Relaxed structures: In2AlN3

One point defect at a time was put into In2AlN3: N vacancy (site 3 of 6); N vacancy (site 4 of 6). The perfect cell has 24 atoms. Its lattice was held, and the atoms relaxed.

In2AlN3 (Cm), relaxed in r2SCAN:
{"group": "Cm", "cell": {"a": 17.686, "b": 3.379, "c": 5.513, "beta": 90.17}, "sites": [["Al", "2a", 0.2831, 0.5, 0.0032], ["Al", "2a", 0.4401, 0, 0.0035], ["In", "2a", 0.0512, 0.5, 0.5021], ["In", "2a", 0.1119, 0, 0.9993], ["In", "2a", 0.2262, 0, 0.5014], ["In", "2a", 0.3885, 0.5, 0.5029], ["N", "2a", 0.0426, 0.5, 0.892], ["N", "2a", 0.1125, 0, 0.3873], ["N", "2a", 0.2346, 0, 0.8979], ["N", "2a", 0.2788, 0.5, 0.3434], ["N", "2a", 0.3887, 0.5, 0.9026], ["N", "2a", 0.442, 0, 0.3444]]}

In2AlN3 (Cm), relaxed in PBEsol:
{"group": "Cm", "cell": {"a": 17.649, "b": 3.376, "c": 5.508, "beta": 90.18}, "sites": [["Al", "2a", 0.06, 0.5, 0.9972], ["Al", "2a", 0.2172, 0, 0.9973], ["In", "2a", 0.1115, 0, 0.4967], ["In", "2a", 0.2739, 0.5, 0.4979], ["In", "2a", 0.388, 0.5, 0.0006], ["In", "2a", 0.4486, 0, 0.4978], ["N", "2a", 0.058, 0.5, 0.655], ["N", "2a", 0.1113, 0, 0.0981], ["N", "2a", 0.2213, 0, 0.6557], ["N", "2a", 0.2657, 0.5, 0.1022], ["N", "2a", 0.3875, 0.5, 0.6131], ["N", "2a", 0.457, 0, 0.1083]]}

A neutral N vacancy (site 3 of 6) in In2AlN3 (Cm), 24-atom cell, relaxed in r2SCAN:
23
Lattice="-0.0081 -3.3788 5.5134 0.0081 -3.3788 -5.5134 8.843 1.6894 -0.013" pbc="T T T"
In 4.864 -1.69 -3.03
In 2.004 -3.374 -2.775
In 7.944 -3.367 -2.763
N 6.82 -1.689 -2.141
N 1.057 -5.065 -1.908
N 3.956 -3.342 -1.875
N 1.038 -1.695 -1.901
Al 3.751 -3.172 -0.054
Al 3.738 -0.208 -0.053
Al 1.075 -5.059 -0.034
In 6.883 -5.054 0.044
Al 1.009 -1.7 -0.027
In 6.859 -1.694 -0.013
N 1.964 -3.362 0.531
N 1.946 -0.02 0.53
N 8.135 -3.35 0.591
N 4.684 -1.687 0.641
N 8.09 -0.02 0.602
In 1.984 -3.387 2.741
In 7.929 -3.391 2.734
In 4.866 -1.692 2.832
N 6.878 -1.691 3.4
N 3.941 -3.419 3.639

A neutral N vacancy (site 3 of 6) in In2AlN3 (Cm), 24-atom cell, relaxed in PBEsol:
23
Lattice="-0.0086 -3.376 5.5079 0.0086 -3.376 -5.5079 8.8246 1.688 -0.0139" pbc="T T T"
In 4.867 -1.688 -3.034
In 1.994 -3.371 -2.775
In 7.925 -3.37 -2.755
N 6.812 -1.688 -2.138
N 1.054 -5.062 -1.907
N 3.951 -3.332 -1.894
N 1.036 -1.692 -1.9
Al 3.753 -3.178 -0.06
Al 3.741 -0.198 -0.058
Al 1.071 -5.057 -0.028
Al 1.009 -1.697 -0.021
In 6.844 -1.693 -0.014
In 6.858 -5.052 0.056
N 1.959 -3.362 0.534
N 1.942 -0.017 0.533
N 8.104 -3.349 0.597
N 4.688 -1.686 0.635
N 8.063 -0.02 0.609
In 1.978 -3.383 2.735
In 7.909 -3.382 2.737
In 4.853 -1.69 2.816
N 6.855 -1.689 3.416
N 3.936 -3.423 3.616

A neutral N vacancy (site 4 of 6) in In2AlN3 (Cm), 24-atom cell, spin-polarized, relaxed in r2SCAN:
23
Lattice="-0.0081 -3.3788 5.5134 0.0081 -3.3788 -5.5134 8.843 1.6894 -0.013" pbc="T T T"
In 1.997 -3.363 -2.78
In 7.873 -3.263 -2.748
In 5.006 -1.673 -2.734
N 1.01 -5.053 -1.916
N 3.956 -3.341 -1.899
N 0.971 -1.707 -1.908
Al 1.063 -5.066 -0.027
In 6.871 -5.071 -0.044
Al 3.847 -3.374 -0.011
Al 1.055 -1.694 -0.021
In 6.867 -1.692 -0.004
Al 3.842 -0.001 -0.018
N 1.973 -3.381 0.526
N 1.972 0 0.52
N 4.707 -5.069 0.571
N 8.087 -3.384 0.585
N 4.685 -1.686 0.564
N 8.082 0 0.594
In 1.935 -3.395 2.734
In 4.834 -1.69 2.749
In 7.838 -3.51 2.754
N 6.874 -1.691 3.321
N 3.91 -3.403 3.607

A neutral N vacancy (site 4 of 6) in In2AlN3 (Cm), 24-atom cell, spin-polarized, relaxed in PBEsol:
23
Lattice="-0.0086 -3.376 5.5079 0.0086 -3.376 -5.5079 8.8246 1.688 -0.0139" pbc="T T T"
In 1.994 -3.36 -2.777
In 7.853 -3.257 -2.742
In 4.997 -1.67 -2.731
N 1.007 -5.049 -1.917
N 3.951 -3.34 -1.902
N 0.97 -1.705 -1.909
In 6.849 -5.068 -0.053
Al 1.062 -5.063 -0.023
Al 3.844 -3.375 -0.01
Al 1.054 -1.692 -0.017
In 6.854 -1.692 0.006
Al 3.839 0.003 -0.017
N 1.968 -3.378 0.529
N 1.967 0 0.524
N 4.704 -5.065 0.576
N 8.06 -3.386 0.586
N 4.689 -1.684 0.552
N 8.054 0.003 0.594
In 1.93 -3.392 2.73
In 4.823 -1.688 2.736
In 7.819 -3.51 2.755
N 6.857 -1.69 3.312
N 3.903 -3.396 3.598
